Relaxed structures: In2GaP2Sb

In In2GaP2Sb, one Ga atom in 5 was replaced by Si, Ge or Pb. All runs used one cell of 30 atoms, in which the atoms and the lattice relaxed.

In2GaP2Sb (Imm2), relaxed in r2SCAN+rVV10:
{"group": "Imm2", "cell": {"a": 4.213, "b": 12.524, "c": 5.976}, "sites": [["Ga", "2b", 0, 0.5, 0.9666], ["In", "4d", 0, 0.1758, 0.0175], ["P", "4d", 0, 0.339, 0.7608], ["Sb", "2a", 0, 0, 0.7266]]}

Si substituting for Ga in In2GaP2Sb (Imm2), 1 in 5, relaxed in r2SCAN:
30
Lattice="-6.3667 -6.2718 -3.0079 -6.3667 6.2718 -3.0079 8.4914 0 -6.0211" pbc="T T T"
Si -4.241 0 -11.842
In -2.117 -2.179 -9.136
In -2.117 2.179 -9.136
P 2.119 -4.324 -7.627
P -2.147 -4.243 -7.589
P -2.147 4.243 -7.589
P 2.119 4.324 -7.627
Sb -10.64 0 -7.352
Sb -6.387 0 -7.364
Sb -2.122 0 -7.36
Sb 2.146 0 -7.384
In -0.023 -4.095 -6.141
In -4.262 -4.043 -6.122
In -4.262 4.043 -6.122
In -0.023 4.095 -6.141
Ga -8.497 0 -5.783
Ga -4.252 0 -5.809
Ga 0.02 0 -5.826
Ga 4.246 0 -5.795
P -8.488 -2.028 -4.567
P -4.23 -2.013 -4.556
P 0.017 -2.032 -4.601
P -8.488 2.028 -4.567
P -4.23 2.013 -4.556
P 0.017 2.032 -4.601
In -6.361 -2.21 -3.127
In -2.088 -2.216 -3.13
In -6.361 2.21 -3.127
In -2.088 2.216 -3.13
Sb -2.092 0 -1.335

Si substituting for Ga in In2GaP2Sb (Imm2), 1 in 5, relaxed in PBEsol (doubtful: it relaxed to a cell whose proportions differ from the given one's by over 8%):
30
Lattice="-6.3377 -6.2422 -2.993 -6.3377 6.2422 -2.993 8.4533 0 -5.9924" pbc="T T T"
Si -4.221 0 -11.789
In -2.109 -2.169 -9.093
In -2.109 2.169 -9.093
P 2.109 -4.299 -7.586
P -2.139 -4.219 -7.551
P -2.139 4.219 -7.551
P 2.109 4.299 -7.586
Sb 2.138 0 -7.354
Sb -10.587 0 -7.321
Sb -6.36 0 -7.331
Sb -2.112 0 -7.324
In -0.023 -4.075 -6.115
In -4.242 -4.02 -6.091
In -4.242 4.02 -6.091
In -0.023 4.075 -6.115
Ga -8.458 0 -5.75
Ga -4.235 0 -5.779
Ga 0.023 0 -5.796
Ga 4.227 0 -5.766
P 0.02 -2.026 -4.578
P 0.02 2.026 -4.578
P -8.45 -2.023 -4.541
P -4.21 -2.006 -4.53
P -8.45 2.023 -4.541
P -4.21 2.006 -4.53
In -6.332 -2.206 -3.113
In -2.075 -2.209 -3.116
In -6.332 2.206 -3.113
In -2.075 2.209 -3.116
Sb -2.086 0 -1.333

Si substituting for Ga in In2GaP2Sb (Imm2), 1 in 5, relaxed in r2SCAN+rVV10:
30
Lattice="-6.3419 -6.2469 -2.9961 -6.3419 6.2469 -2.9961 8.4576 0 -5.9958" pbc="T T T"
Si -4.226 0 -11.796
In -2.111 -2.172 -9.099
In -2.111 2.172 -9.099
P 2.11 -4.305 -7.594
P -2.139 -4.226 -7.557
P -2.139 4.226 -7.557
P 2.11 4.305 -7.594
Sb 2.138 0 -7.356
Sb -10.596 0 -7.325
Sb -6.362 0 -7.335
Sb -2.115 0 -7.331
In -0.022 -4.078 -6.117
In -4.246 -4.026 -6.097
In -4.246 4.026 -6.097
In -0.022 4.078 -6.117
Ga -8.464 0 -5.76
Ga -4.237 0 -5.785
Ga 0.02 0 -5.803
Ga 4.229 0 -5.772
P 0.018 -2.023 -4.582
P 0.018 2.023 -4.582
P -8.455 -2.021 -4.548
P -4.214 -2.005 -4.536
P -8.455 2.021 -4.548
P -4.214 2.005 -4.536
In -6.336 -2.202 -3.114
In -2.079 -2.208 -3.118
In -6.336 2.202 -3.114
In -2.079 2.208 -3.118
Sb -2.086 0 -1.332

Si substituting for Ga in In2GaP2Sb (Imm2), 1 in 5, relaxed in HSE06:
30
Lattice="-6.3632 -6.278 -3.0109 -6.3632 6.278 -3.0109 8.4772 0 -6.007" pbc="T T T"
Si -4.252 0 -11.833
In -2.126 -2.186 -9.129
In -2.126 2.186 -9.129
P 2.112 -4.322 -7.619
P -2.149 -4.242 -7.579
P -2.149 4.242 -7.579
P 2.112 4.322 -7.619
Sb -10.642 0 -7.355
Sb -6.384 0 -7.371
Sb -2.126 0 -7.365
Sb 2.143 0 -7.378
In -4.268 -4.05 -6.119
In -0.025 -4.098 -6.136
In -4.268 4.05 -6.119
In -0.025 4.098 -6.136
Ga -8.494 0 -5.786
Ga -4.255 0 -5.807
Ga 0.014 0 -5.822
Ga 4.241 0 -5.784
P -8.482 -2.035 -4.567
P -4.233 -2.024 -4.556
P 0.011 -2.039 -4.594
P -8.482 2.035 -4.567
P -4.233 2.024 -4.556
P 0.011 2.039 -4.594
In -6.359 -2.212 -3.126
In -2.093 -2.221 -3.128
In -6.359 2.212 -3.126
In -2.093 2.221 -3.128
Sb -2.083 0 -1.342

Ge substituting for Ga in In2GaP2Sb (Imm2), 1 in 5, relaxed in r2SCAN:
30
Lattice="-6.3662 -6.3 -3.009 -6.3662 6.3 -3.009 8.4927 0 -6.0273" pbc="T T T"
Ge -4.239 0 -11.856
In -2.11 -2.208 -9.138
In -2.11 2.208 -9.138
P -2.123 -4.264 -7.59
P 2.122 -4.25 -7.593
P 2.122 4.25 -7.593
P -2.123 4.264 -7.59
Sb -10.583 0 -7.406
Sb -6.364 0 -7.38
Sb -2.124 0 -7.38
Sb 2.136 0 -7.377
In -4.253 -4.06 -6.14
In -0.01 -4.09 -6.125
In -4.253 4.06 -6.14
In -0.01 4.09 -6.125
Ga -8.48 0 -5.804
Ga -4.242 0 -5.814
Ga 0.005 0 -5.826
Ga 4.241 0 -5.792
P -8.488 -2.029 -4.576
P -4.239 -2.027 -4.573
P 0.002 -2.027 -4.589
P -8.488 2.029 -4.576
P -4.239 2.027 -4.573
P 0.002 2.027 -4.589
In -6.363 -2.197 -3.123
In -2.109 -2.232 -3.128
In -6.363 2.197 -3.123
In -2.109 2.232 -3.128
Sb -2.156 0 -1.378

Ge substituting for Ga in In2GaP2Sb (Imm2), 1 in 5, relaxed in PBEsol (doubtful: it relaxed to a cell whose proportions differ from the given one's by over 8%):
30
Lattice="-6.3464 -6.262 -2.9973 -6.3464 6.262 -2.9973 8.463 0 -5.9972" pbc="T T T"
Ge -4.228 0 -11.816
In -2.107 -2.192 -9.098
In -2.107 2.192 -9.098
P -2.124 -4.234 -7.552
P 2.113 -4.235 -7.555
P -2.124 4.234 -7.552
P 2.113 4.235 -7.555
Sb -10.542 0 -7.375
Sb 2.129 0 -7.351
Sb -6.347 0 -7.345
Sb -2.119 0 -7.344
In -0.016 -4.07 -6.102
In -4.244 -4.031 -6.114
In -4.244 4.031 -6.114
In -0.016 4.07 -6.102
Ga -8.451 0 -5.77
Ga -4.231 0 -5.786
Ga 0.007 0 -5.803
Ga 4.221 0 -5.763
P -8.462 -2.023 -4.552
P 0.005 -2.02 -4.57
P -8.462 2.023 -4.552
P 0.005 2.02 -4.57
P -4.226 -2.017 -4.547
P -4.226 2.017 -4.547
In -6.343 -2.194 -3.114
In -2.099 -2.222 -3.121
In -6.343 2.194 -3.114
In -2.099 2.222 -3.121
Sb -2.151 0 -1.374

Ge substituting for Ga in In2GaP2Sb (Imm2), 1 in 5, relaxed in r2SCAN+rVV10:
30
Lattice="-6.3383 -6.2754 -2.9964 -6.3383 6.2754 -2.9964 8.4561 0 -6.0033" pbc="T T T"
Ge -4.22 0 -11.808
In -2.101 -2.2 -9.101
In -2.101 2.2 -9.101
P -2.113 -4.247 -7.558
P 2.112 -4.232 -7.563
P -2.113 4.247 -7.558
P 2.112 4.232 -7.563
Sb -10.536 0 -7.38
Sb -6.336 0 -7.351
Sb -2.114 0 -7.352
Sb 2.128 0 -7.348
In -0.009 -4.072 -6.1
In -4.234 -4.042 -6.115
In -4.234 4.042 -6.115
In -0.009 4.072 -6.1
Ga -8.444 0 -5.781
Ga -4.223 0 -5.789
Ga 0.005 0 -5.803
Ga 4.224 0 -5.768
P -8.451 -2.02 -4.556
P -4.22 -2.018 -4.552
P 0.003 -2.019 -4.569
P -8.451 2.02 -4.556
P -4.22 2.018 -4.552
P 0.003 2.019 -4.569
In -6.335 -2.189 -3.109
In -2.098 -2.224 -3.114
In -6.335 2.189 -3.109
In -2.098 2.224 -3.114
Sb -2.147 0 -1.374

Ge substituting for Ga in In2GaP2Sb (Imm2), 1 in 5, relaxed in HSE06:
30
Lattice="-6.3669 -6.3035 -3.0112 -6.3669 6.3035 -3.0112 8.4859 0 -6.0154" pbc="T T T"
Ge -4.248 0 -11.842
In -2.115 -2.217 -9.129
In -2.115 2.217 -9.129
P -2.123 -4.264 -7.577
P 2.121 -4.243 -7.579
P 2.121 4.243 -7.579
P -2.123 4.264 -7.577
Sb -10.589 0 -7.41
Sb -6.366 0 -7.384
Sb -2.13 0 -7.388
Sb 2.132 0 -7.373
In -4.259 -4.069 -6.139
In -0.01 -4.09 -6.116
In -4.259 4.069 -6.139
In -0.01 4.09 -6.116
Ga -8.483 0 -5.808
Ga -4.246 0 -5.815
Ga -0.003 0 -5.829
Ga 4.238 0 -5.787
P -8.488 -2.036 -4.577
P -4.246 -2.036 -4.575
P -0.004 -2.031 -4.582
P -8.488 2.036 -4.577
P -4.246 2.036 -4.575
P -0.004 2.031 -4.582
In -6.365 -2.198 -3.122
In -2.118 -2.231 -3.129
In -6.365 2.198 -3.122
In -2.118 2.231 -3.129
Sb -2.15 0 -1.384

Pb substituting for Ga in In2GaP2Sb (Imm2), 1 in 5, relaxed in r2SCAN:
30
Lattice="-6.3957 -6.3705 -3.0209 -6.3957 6.3705 -3.0209 8.5318 0 -6.0506" pbc="T T T"
Pb -4.263 0 -11.858
In -2.077 -2.276 -9.15
In -2.077 2.276 -9.15
P -2.088 -4.323 -7.607
Sb -10.48 0 -7.566
P -2.088 4.323 -7.607
P 2.141 -4.046 -7.487
P 2.141 4.046 -7.487
Sb -6.34 0 -7.42
Sb -2.135 0 -7.446
Sb 2.106 0 -7.384
In -4.26 -4.102 -6.208
In -4.26 4.102 -6.208
In -0.011 -4.092 -6.088
In -0.011 4.092 -6.088
Ga -8.474 0 -5.864
Ga -4.233 0 -5.848
Ga -0.039 0 -5.848
Ga 4.228 0 -5.809
P -4.276 -2.059 -4.634
P -8.523 -2.036 -4.618
P -0.035 -2.018 -4.574
P -8.523 2.036 -4.618
P -0.035 2.018 -4.574
P -4.276 2.059 -4.634
In -2.168 -2.271 -3.15
In -6.393 -2.158 -3.146
In -6.393 2.158 -3.146
In -2.168 2.271 -3.15
Sb -2.341 0 -1.498

Pb substituting for Ga in In2GaP2Sb (Imm2), 1 in 5, relaxed in PBEsol (doubtful: it relaxed to a cell whose proportions differ from the given one's by over 8%):
30
Lattice="-6.372 -6.3286 -3.0069 -6.372 6.3286 -3.0069 8.5027 0 -6.0278" pbc="T T T"
Pb -4.244 0 -11.846
In -2.07 -2.254 -9.117
In -2.07 2.254 -9.117
P -2.086 -4.286 -7.572
P -2.086 4.286 -7.572
P 2.132 -4.048 -7.467
Sb -10.427 0 -7.537
P 2.132 4.048 -7.467
Sb -6.316 0 -7.385
Sb -2.128 0 -7.41
Sb 2.103 0 -7.352
In -4.246 -4.064 -6.184
In -4.246 4.064 -6.184
In -0.012 -4.069 -6.068
In -0.012 4.069 -6.068
Ga -8.436 0 -5.826
Ga -4.216 0 -5.814
Ga -0.036 0 -5.824
Ga 4.208 0 -5.772
P -8.49 -2.026 -4.587
P -4.257 -2.048 -4.602
P -0.03 -2.01 -4.556
P -8.49 2.026 -4.587
P -4.257 2.048 -4.602
P -0.03 2.01 -4.556
In -2.152 -2.265 -3.139
In -6.367 -2.152 -3.13
In -6.367 2.152 -3.13
In -2.152 2.265 -3.139
Sb -2.347 0 -1.494

Pb substituting for Ga in In2GaP2Sb (Imm2), 1 in 5, relaxed in r2SCAN+rVV10:
30
Lattice="-6.3697 -6.3442 -3.0081 -6.3697 6.3442 -3.0081 8.4974 0 -6.0257" pbc="T T T"
Pb -4.245 0 -11.807
In -2.066 -2.267 -9.113
In -2.066 2.267 -9.113
P -2.079 -4.306 -7.574
P -2.079 4.306 -7.574
P 2.133 -4.028 -7.454
Sb -10.438 0 -7.537
P 2.133 4.028 -7.454
Sb -6.312 0 -7.388
Sb -2.127 0 -7.418
Sb 2.098 0 -7.354
In -4.244 -4.083 -6.185
In -4.244 4.083 -6.185
In -0.012 -4.075 -6.061
In -0.012 4.075 -6.061
Ga -8.44 0 -5.842
Ga -4.213 0 -5.821
Ga -0.04 0 -5.826
Ga 4.21 0 -5.782
P -4.257 -2.051 -4.614
P -8.488 -2.026 -4.599
P -0.036 -2.008 -4.555
P -8.488 2.026 -4.599
P -0.036 2.008 -4.555
P -4.257 2.051 -4.614
In -2.159 -2.264 -3.135
In -6.366 -2.15 -3.135
In -6.366 2.15 -3.135
In -2.159 2.264 -3.135
Sb -2.333 0 -1.491

Pb substituting for Ga in In2GaP2Sb (Imm2), 1 in 5, relaxed in HSE06:
30
Lattice="-6.3879 -6.3729 -3.0204 -6.3879 6.3729 -3.0204 8.517 0 -6.0405" pbc="T T T"
Pb -4.266 0 -11.846
In -2.082 -2.281 -9.141
In -2.082 2.281 -9.141
P -2.087 -4.319 -7.593
Sb -10.478 0 -7.564
P -2.087 4.319 -7.593
P 2.138 -4.049 -7.486
Sb -2.135 0 -7.45
P 2.138 4.049 -7.486
Sb -6.339 0 -7.423
Sb 2.103 0 -7.378
In -4.257 -4.106 -6.199
In -4.257 4.106 -6.199
In -0.007 -4.09 -6.082
In -0.007 4.09 -6.082
Ga -8.47 0 -5.862
Ga -4.232 0 -5.849
Ga -0.042 0 -5.846
Ga 4.222 0 -5.799
P -4.271 -2.065 -4.629
P -8.513 -2.044 -4.612
P -0.035 -2.024 -4.566
P -8.513 2.044 -4.612
P -0.035 2.024 -4.566
P -4.271 2.065 -4.629
In -2.167 -2.271 -3.145
In -6.385 -2.157 -3.142
In -6.385 2.157 -3.142
In -2.167 2.271 -3.145
Sb -2.332 0 -1.502
